Trigonal Na2MnSnI6 from first principles

Na2MnSnI6 was modelled from Na2MnSnBr6 (R3) by replacing Br by I.

How was it computed?
We optimised the atoms and lattice with plane-wave HSE06 in our DFT code, keeping the symmetry. We then ran PBEsol+SOC (VASP) on the result. For comparison we relaxed it with r2SCAN (our DFT code).

Computing times, on virtual CPUs of a shared AMD EPYC server
Method | k-points | One run
HSE06 (our DFT code) | 3×3×3 | 79 s on 4 CPUs
r2SCAN (our DFT code) | 4×4×4 | 78 s on 2 CPUs
PBEsol+SOC (VASP) | 4×4×4 | not given
rSCAN (VASP) | 4×4×4 | not given
HISS (our DFT code) | 3×3×3 | 1.9 min on 4 CPUs
PBEsol+DMFT (w2dynamics) | 6×6×6 | not given
One run is the wall time to compute the 10-atom cell from scratch, at fixed geometry with those k-points, plus any analysis of its bands, orbitals and charges, which differs between methods. Semilocal runs correct the energies, forces and stresses of HSE06 (our DFT code) and HISS (our DFT code) for a coarse k-mesh, and a single run's time leaves them out. DMFT's k-points and times are for primitive cells, which can have fewer atoms, and one run covers its bands and all the iterations of its loop.

The formation energy's elemental references include the I2 molecule and antiferromagnetic fcc Mn. Bulk Na2MnSnI6 was computed with parallel spins. At its relaxed geometry under PBEsol, the lower of two antiparallel starts ends within 15 meV per magnetic atom, so the true order is left open.

Where are the atoms?
The crystal is trigonal (R3). Its primitive cell in POSCAR format:
Na2MnSnI6
1.0
3.9345 2.2716 7.0479
-3.9345 2.2716 7.0479
0 -4.5432 7.0479
Na Mn I Sn
2 1 6 1
Direct
0.9979 0.9979 0.9979
0.5036 0.5036 0.5036
0.3082 0.3082 0.3082
0.9382 0.2072 0.5611
0.2072 0.5611 0.9382
0.5611 0.9382 0.2072
0.413 0.0885 0.6853
0.0885 0.6853 0.413
0.6853 0.413 0.0885
0.8062 0.8062 0.8062

What does the calculation predict?
Band gap (eV): HSE06 gives 2.62, r2SCAN gives 2.08, PBEsol+SOC gives 1.21
Formation energy (eV/atom): HSE06 gives −1.044, r2SCAN gives −1.108
Spin moment per atom (μB): HSE06 gives 0.50, r2SCAN gives 0.50, PBEsol+SOC gives 0.50
Volume per atom (Å³): HSE06 gives 37.80, r2SCAN gives 37.35

Local-orbital LDA in the program CP2K disagrees on the volume per atom, giving 34.55 Å³. r2SCAN-L in the program VASP has no result, as it failed a test of convergence. Dynamical mean-field theory (PBEsol+DMFT in w2dynamics; U = 6.8 eV and J = 0.76 eV on Mn d; a static U of 3 eV on I p) describes the paramagnet at 600 K. Such results depend on U and J, and a gap is typically 0.6 eV off. The paramagnet is an insulator, whose states are 11% Mn d just below the gap and 2% just above. It has a gap of about 2.7 eV and unscreened d moments of up to 4.9 μB.

What is known of its stability?
At 0 K, HSE06 finds no imaginary vibration at the zone centre.